Relaxed structures: Ag4SnBi

In Ag4SnBi, one Bi atom in 4 was replaced by Si, In or Sb. All runs used one cell of 24 atoms, in which the atoms and the lattice relaxed.

Si substituting for Bi in Ag4SnBi (F-43m), 1 in 4, relaxed in r2SCAN:
24
Lattice="0.0321 0.0344 7.7221 7.9624 -0.0048 0.0331 -0.0044 8.1519 0.0362" pbc="T T T"
Ag 6.083 5.425 0.116
Sn 3.525 3.85 0.19
Sn 7.579 7.89 0.3
Ag 2.522 1.047 0.6
Ag 0.899 3.542 1.456
Ag 4.859 7.687 1.514
Bi 6.158 2.435 1.737
Bi 2.099 6.447 1.843
Ag 0.691 0.963 2.74
Ag 4.757 5.035 2.673
Ag 3.135 2.634 2.913
Ag 6.953 6.814 3.204
Sn 4.519 0.062 4.298
Sn 0.219 4.429 4.269
Ag 5.381 3.014 4.672
Ag 1.481 7.124 4.756
Ag 3.092 4.732 5.025
Ag 7.174 0.721 5.218
Si 5.636 5.614 5.227
Bi 1.967 1.812 5.496
Ag 7.338 3.136 6.755
Ag 3.662 6.908 6.775
Ag 5.025 1.337 6.942
Ag 1.029 5.447 6.985

Si substituting for Bi in Ag4SnBi (F-43m), 1 in 4, relaxed in PBEsol:
24
Lattice="-0.0094 0.0056 7.6042 7.7827 -0.0214 -0.0094 -0.0214 8.0903 0.0056" pbc="T T T"
Sn 3.712 3.89 0.003
Ag 6.351 5.432 0.44
Ag 2.564 0.944 0.582
Ag 0.836 3.331 1.154
Ag 4.764 7.501 1.45
Bi 5.943 2.183 1.896
Bi 1.971 6.237 1.914
Ag 0.752 0.861 2.617
Ag 4.739 4.926 2.644
Ag 2.95 2.711 2.773
Ag 6.769 6.742 3.246
Sn 0.057 4.212 3.925
Sn 4.188 8.042 4.191
Ag 4.878 2.98 4.716
Ag 2.854 4.909 4.69
Ag 6.884 0.958 4.832
Ag 1.302 7.252 4.82
Si 5.558 5.478 5.391
Bi 1.868 2.027 5.533
Ag 6.908 3.19 6.554
Ag 3.518 6.759 6.684
Ag 4.962 1.132 6.835
Ag 1.03 5.292 6.772
Sn 7.581 7.958 7.478

Si substituting for Bi in Ag4SnBi (F-43m), 1 in 4, relaxed in HSE06:
24
Lattice="-0.021 0.0533 7.8985 7.9353 -0.0073 -0.0208 -0.0073 8.0311 0.0576" pbc="T T T"
Sn 3.458 3.881 0.195
Ag 6.142 5.298 0.247
Sn 7.498 7.898 0.32
Ag 2.437 1.119 0.625
Ag 0.789 3.587 1.414
Ag 4.816 7.63 1.539
Bi 6.005 2.465 1.706
Bi 2.032 6.401 1.838
Ag 4.675 5.047 2.807
Ag 0.6 1.076 2.864
Ag 3.028 2.693 2.985
Ag 6.992 6.659 3.164
Sn 0.284 4.237 4.306
Sn 4.469 7.93 4.401
Ag 5.381 2.895 4.67
Ag 1.542 6.997 4.752
Ag 3.144 4.646 5.224
Ag 7.104 0.526 5.342
Si 5.815 5.492 5.432
Bi 1.973 1.751 5.615
Ag 7.277 3.027 6.82
Ag 4.89 1.342 7.02
Ag 0.883 5.473 7.043
Ag 3.597 6.796 6.979

In substituting for Bi in Ag4SnBi (F-43m), 1 in 4, relaxed in r2SCAN:
{"group": "P-43m", "cell": {"a": 7.944}, "sites": [["Ag", "4e", 0.1249, 0.1249, 0.1249], ["Ag", "12i", 0.1276, 0.3765, 0.3765], ["Bi", "3d", 0, 0, 0.5], ["In", "1b", 0.5, 0.5, 0.5], ["Sn", "4e", 0.2509, 0.2509, 0.7491]]}

In substituting for Bi in Ag4SnBi (F-43m), 1 in 4, relaxed in PBEsol:
{"group": "P-43m", "cell": {"a": 7.848}, "sites": [["Ag", "4e", 0.1249, 0.1249, 0.1249], ["Ag", "12i", 0.1271, 0.3762, 0.3762], ["Bi", "3d", 0, 0, 0.5], ["In", "1b", 0.5, 0.5, 0.5], ["Sn", "4e", 0.2512, 0.2512, 0.7488]]}

In substituting for Bi in Ag4SnBi (F-43m), 1 in 4, relaxed in HSE06:
{"group": "P-43m", "cell": {"a": 7.976}, "sites": [["Ag", "4e", 0.1248, 0.1248, 0.1248], ["Ag", "12i", 0.1271, 0.3762, 0.3762], ["Bi", "3d", 0, 0, 0.5], ["In", "1b", 0.5, 0.5, 0.5], ["Sn", "4e", 0.2496, 0.2496, 0.7504]]}

Sb substituting for Bi in Ag4SnBi (F-43m), 1 in 4, relaxed in r2SCAN:
{"group": "P-43m", "cell": {"a": 7.967}, "sites": [["Ag", "4e", 0.1247, 0.1247, 0.1247], ["Ag", "12i", 0.1247, 0.375, 0.375], ["Bi", "3d", 0, 0, 0.5], ["Sb", "1b", 0.5, 0.5, 0.5], ["Sn", "4e", 0.2577, 0.2577, 0.7423]]}

Sb substituting for Bi in Ag4SnBi (F-43m), 1 in 4, relaxed in PBEsol:
{"group": "P-43m", "cell": {"a": 7.866}, "sites": [["Ag", "4e", 0.125, 0.125, 0.125], ["Ag", "12i", 0.1255, 0.3754, 0.3754], ["Bi", "3d", 0, 0, 0.5], ["Sb", "1b", 0.5, 0.5, 0.5], ["Sn", "4e", 0.2552, 0.2552, 0.7448]]}

Sb substituting for Bi in Ag4SnBi (F-43m), 1 in 4, relaxed in HSE06:
{"group": "P-43m", "cell": {"a": 7.997}, "sites": [["Ag", "4e", 0.1249, 0.1249, 0.1249], ["Ag", "12i", 0.1251, 0.3753, 0.3753], ["Bi", "3d", 0, 0, 0.5], ["Sb", "1b", 0.5, 0.5, 0.5], ["Sn", "4e", 0.2565, 0.2565, 0.7435]]}
